Relaxed structures: ScAlN2

Biaxial strain was applied to ScAlN2 in the (001) plane. Positive strain is tensile. The atoms and the rest of the lattice relaxed, so that the only stress is the imposed one.

ScAlN2 (I41/amd), relaxed in r2SCAN (VASP):
{"group": "I4_1/amd", "origin": 2, "cell": {"a": 4.373, "c": 8.368}, "sites": [["Al", "4b", 0, 0.25, 0.375], ["N", "8e", 0, 0.25, 0.1381], ["Sc", "4a", 0, 0.25, 0.875]]}

ScAlN2 (I41/amd), relaxed in optPBE-vdW (VASP):
{"group": "I4_1/amd", "origin": 2, "cell": {"a": 4.404, "c": 8.41}, "sites": [["Al", "4b", 0, 0.25, 0.375], ["N", "8e", 0, 0.25, 0.1376], ["Sc", "4a", 0, 0.25, 0.875]]}

ScAlN2 (I41/amd), -0.75% biaxial strain in the (001) plane, relaxed in r2SCAN (VASP):
{"group": "I4_1/amd", "origin": 2, "cell": {"a": 4.34, "c": 8.407}, "sites": [["Al", "4b", 0, 0.25, 0.375], ["N", "8e", 0, 0.25, 0.1379], ["Sc", "4a", 0, 0.25, 0.875]]}

ScAlN2 (I41/amd), -0.75% biaxial strain in the (001) plane, relaxed in PBEsol (Quantum ESPRESSO):
{"group": "I4_1/amd", "origin": 2, "cell": {"a": 4.318, "c": 8.388}, "sites": [["Al", "4b", 0, 0.25, 0.375], ["N", "8e", 0, 0.25, 0.1362], ["Sc", "4a", 0, 0.25, 0.875]]}

ScAlN2 (I41/amd), -0.75% biaxial strain in the (001) plane, relaxed in optPBE-vdW (VASP):
{"group": "I4_1/amd", "origin": 2, "cell": {"a": 4.371, "c": 8.451}, "sites": [["Al", "4b", 0, 0.25, 0.375], ["N", "8e", 0, 0.25, 0.1374], ["Sc", "4a", 0, 0.25, 0.875]]}

ScAlN2 (I41/amd), +0.75% biaxial strain in the (001) plane, relaxed in r2SCAN (VASP):
{"group": "I4_1/amd", "origin": 2, "cell": {"a": 4.406, "c": 8.33}, "sites": [["Al", "4b", 0, 0.25, 0.375], ["N", "8e", 0, 0.25, 0.1382], ["Sc", "4a", 0, 0.25, 0.875]]}

ScAlN2 (I41/amd), +0.75% biaxial strain in the (001) plane, relaxed in PBEsol (Quantum ESPRESSO):
{"group": "I4_1/amd", "origin": 2, "cell": {"a": 4.383, "c": 8.312}, "sites": [["Al", "4b", 0, 0.25, 0.375], ["N", "8e", 0, 0.25, 0.1366], ["Sc", "4a", 0, 0.25, 0.875]]}

ScAlN2 (I41/amd), +0.75% biaxial strain in the (001) plane, relaxed in optPBE-vdW (VASP):
{"group": "I4_1/amd", "origin": 2, "cell": {"a": 4.437, "c": 8.371}, "sites": [["Al", "4b", 0, 0.25, 0.375], ["N", "8e", 0, 0.25, 0.1377], ["Sc", "4a", 0, 0.25, 0.875]]}

ScAlN2 (I41/amd), +1.5% biaxial strain in the (001) plane, relaxed in r2SCAN (VASP):
{"group": "I4_1/amd", "origin": 2, "cell": {"a": 4.439, "c": 8.294}, "sites": [["Al", "4b", 0, 0.25, 0.375], ["N", "8e", 0, 0.25, 0.1384], ["Sc", "4a", 0, 0.25, 0.875]]}

ScAlN2 (I41/amd), +1.5% biaxial strain in the (001) plane, relaxed in PBEsol (Quantum ESPRESSO):
{"group": "I4_1/amd", "origin": 2, "cell": {"a": 4.416, "c": 8.276}, "sites": [["Al", "4b", 0, 0.25, 0.375], ["N", "8e", 0, 0.25, 0.1367], ["Sc", "4a", 0, 0.25, 0.875]]}

ScAlN2 (I41/amd), +1.5% biaxial strain in the (001) plane, relaxed in optPBE-vdW (VASP):
{"group": "I4_1/amd", "origin": 2, "cell": {"a": 4.47, "c": 8.335}, "sites": [["Al", "4b", 0, 0.25, 0.375], ["N", "8e", 0, 0.25, 0.1379], ["Sc", "4a", 0, 0.25, 0.875]]}

ScAlN2 (I41/amd), +1.5% biaxial strain in the (001) plane, other dimensions held, relaxed in r2SCAN (VASP):
{"group": "I4_1/amd", "origin": 2, "cell": {"a": 4.439, "c": 8.368}, "sites": [["Al", "4b", 0, 0.25, 0.375], ["N", "8e", 0, 0.25, 0.1383], ["Sc", "4a", 0, 0.25, 0.875]]}

ScAlN2 (I41/amd), +1.5% biaxial strain in the (001) plane, other dimensions held, relaxed in PBEsol (Quantum ESPRESSO):
{"group": "I4_1/amd", "origin": 2, "cell": {"a": 4.416, "c": 8.349}, "sites": [["Al", "4b", 0, 0.25, 0.375], ["N", "8e", 0, 0.25, 0.1366], ["Sc", "4a", 0, 0.25, 0.875]]}

ScAlN2 (I41/amd), +1.5% biaxial strain in the (001) plane, other dimensions held, relaxed in optPBE-vdW (VASP):
{"group": "I4_1/amd", "origin": 2, "cell": {"a": 4.47, "c": 8.41}, "sites": [["Al", "4b", 0, 0.25, 0.375], ["N", "8e", 0, 0.25, 0.1378], ["Sc", "4a", 0, 0.25, 0.875]]}
